CaAl2Ga4 (I4/mmm)

CaAl2Ga4 was derived from CaMg2Ga4 (I4/mmm) by replacing Mg by Al.

Structure relaxed by r2SCAN in our DFT code. Relaxed separately: the hybrid HSE06 (our DFT code), PBEsol (our DFT code) and the machine-learned potential PET-MAD-S 1.6.

Computing times, on virtual CPUs of a shared AMD EPYC server
Method | k-points | One run
r2SCAN (our DFT code) | 9×9×9 | 59 s on 1 CPU
r2SCAN (GPAW) | 9×9×9 | not given
PBEsol (our DFT code) | 9×9×9 | 36 s on 1 CPU
r2SCAN+SOC (our DFT code) | 9×9×9 | 97 s on 1 CPU
HSE06 (our DFT code) | 7×7×7 | 46 s on 6 CPUs
PET-MAD-S 1.6 | n/a | under 1 s on 1 CPU
One run is the wall time to compute the 7-atom cell from scratch, at fixed geometry with those k-points, plus any analysis of its bands, orbitals and charges, which differs between methods.

A machine-learned potential finds that this structure, once disturbed, distorts and gains at least 26 meV per atom. HSE06 tends to make a metal's bands too wide and its moments too large, so a GGA is often nearer to measurement. The density of states is a broadened average over interpolated bands, and can be 20% or more from the value at the Fermi level itself.

Property | Method and value
Formation energy (eV/atom) | r2SCAN gives −0.154, HSE06 gives −0.147, PBEsol gives −0.185, PET-MAD-S 1.6 gives −0.139
Volume per atom (Å³) | r2SCAN gives 18.65, HSE06 gives 19.18, PBEsol gives 18.52, PET-MAD-S 1.6 gives 18.88
Density of states at E_F (states/eV per atom) | r2SCAN gives 0.37, HSE06 gives 0.36, PBEsol gives 0.40
Highest phonon at Γ (cm⁻¹) | PBEsol gives 450, PET-MAD-S 1.6 gives 421

It has no band gap in r2SCAN. It has none in HSE06 either.

At 0 K, PBEsol finds it unstable, with imaginary vibration at the zone centre (down to 37i cm⁻¹).

The crystal is tetragonal (I4/mmm). Its primitive cell in extended XYZ format, in Å:
7
Lattice="-3.5827 3.5827 2.5431 3.5827 -3.5827 2.5431 3.5827 3.5827 -2.5431" pbc="T T T"
Al 0 3.583 1.272
Al 3.583 0 1.272
Ca 0 0 0
Ga 2.203 2.203 0
Ga 1.38 1.38 2.543
Ga 1.38 -1.38 2.543
Ga -1.38 1.38 2.543